C5H5FBrN (P21/m)

This crystal was modelled from C5H5ClIN (P21/m) by replacing Cl by F, then replacing I by Br.

The geometry is from HSE06+D3 (VASP, 520 eV cutoff) under symmetry constraints. Values from r2SCAN+D3(BJ) (our DFT code) and the machine-learned potential PET-MAD-S 1.6+D3(BJ) follow a separate relaxation.

Computing times, on virtual CPUs of a shared AMD EPYC server
Method | k-points | One run
HSE06+D3 (VASP) | 3×3×3 | not given
r2SCAN+D3(BJ) (our DFT code) | 3×4×3 | 67 s on 1 CPU
r2SCAN-L (VASP) | 3×4×3 | not given
r2SCAN+D4 (our DFT code) | 3×4×3 | 41 s on 1 CPU
Hartree-Fock (VASP) | 2×2×2 | not given
HSE06+BSE (VASP) | 4×4×3 | not given
PET-MAD-S 1.6+D3(BJ) | n/a | under 1 s on 1 CPU
One run is the wall time to compute the 26-atom cell from scratch, at fixed geometry with those k-points, plus any analysis of its bands, orbitals and charges, which differs between methods. Semilocal runs correct the energies, forces and stresses of HSE06+D3 (VASP) for a coarse k-mesh, and a single run's time leaves them out. The time of a method with +BSE in its name includes its semilocal bands and screening, but not the run whose gap it borrows.

The formation energy's elemental references include the Br2 molecule and diamond-cubic C. HSE06+D3 (VASP): In tests on layered crystals, this functional mostly had a layer's own lattice within 1%, but put the layers 2 to 3% too far apart. The HSE06+D3 k-mesh is coarse, which can put its gap about 0.05 eV off.

Monoclinic, P21/m (No. 11), with a = 6.629 Å, b = 6.106 Å, c = 8.390 Å, β = 106.6°
H 2e (0.283, 1/4, 0.526), 2e (0.549, 3/4, 0.162), 2e (0.243, 1/4, 0.016), 2e (0.320, 3/4, 0.376), 2e (0.110, 3/4, 0.576)
C 2e (0.189, 1/4, 0.612), 2e (0.283, 1/4, 0.781), 2e (0.044, 3/4, 0.168), 2e (0.151, 3/4, 0.334), 2e (0.030, 3/4, 0.444)
N 2e (0.165, 1/4, 0.886)
F 2e (0.141, 3/4, 0.050)
Br 2e (0.434, 1/4, 0.256)

Property | HSE06+D3 | r2SCAN+D3(BJ) | PET-MAD-S 1.6+D3(BJ)
Band gap (eV) | 3.61 | 2.77 | n/a
Formation energy (eV/atom) | n/a | −0.323 | −0.300
Volume per atom (Å³) | 12.52 | 12.12 | 12.19
Highest TO phonon at Γ (cm⁻¹) | n/a | n/a | 3246

In HSE06+D3 the gap is direct. Hartree-Fock typically makes a semiconductor's gap 5.9 eV too wide. Hartree-Fock in the program VASP disagrees on the band gap, giving 10.32 eV. Excitons were added by the Bethe-Salpeter equation (HSE06+BSE, in VASP), on r2SCAN bands moved rigidly to the gap of HSE06+D3. In tests, such excitons' binding energies lay 10 to 90% above those of published calculations. The ions are held still. In a polar crystal their screening weakens the real binding, at times severalfold if it is well under 1 eV. HSE06's gap is often 1 to 3 eV too narrow in a wide-gap crystal, and about 1 eV in a thin film, which puts the excitons too low by as much, and an index up to 15% too high. In HSE06+BSE, the lowest direct exciton's binding energy is 1.09 eV and the lowest bright exciton's energy is 2.54 eV. The binding energy counts from the smallest direct gap, and that exciton is dark or weak.

At 0 K, rVV10 in our DFT code finds no imaginary vibration at the zone centre, though PET-MAD-S 1.6+D3(BJ) finds almost no stiffness against one strain.